Relaxed structures: IrPt2

Biaxial strain was applied to IrPt2 in the (001) plane. Positive strain is tensile. Indices refer to the conventional cell of the ordered crystal (Immm). On the cubic axes of the simpler crystal in which Ir and Pt aren't told apart, (001) is of the type {110}. The atoms and the rest of the lattice relaxed, so that the only stress is the imposed one.

IrPt2 (Immm), +1% biaxial strain in the (001) plane, relaxed in PBE (Quantum ESPRESSO):
{"group": "Immm", "cell": {"a": 2.827, "b": 3.953, "c": 8.255}, "sites": [["Ir", "2c", 0, 0, 0.5], ["Pt", "4i", 0, 0, 0.1651]]}

IrPt2 (Immm), +2% biaxial strain in the (001) plane, relaxed in PBE (Quantum ESPRESSO):
{"group": "Immm", "cell": {"a": 2.855, "b": 3.992, "c": 8.194}, "sites": [["Ir", "2c", 0, 0, 0.5], ["Pt", "4i", 0, 0, 0.1653]]}

IrPt2 (Immm), +3% biaxial strain in the (001) plane, relaxed in PBE (Quantum ESPRESSO):
{"group": "Immm", "cell": {"a": 2.883, "b": 4.031, "c": 8.141}, "sites": [["Ir", "2c", 0, 0, 0.5], ["Pt", "4i", 0, 0, 0.1655]]}

IrPt2 (Immm), +3% biaxial strain in the (001) plane, other dimensions held, relaxed in PBE (Quantum ESPRESSO):
{"group": "Immm", "cell": {"a": 2.883, "b": 4.031, "c": 8.329}, "sites": [["Ir", "2c", 0, 0, 0.5], ["Pt", "4i", 0, 0, 0.1649]]}
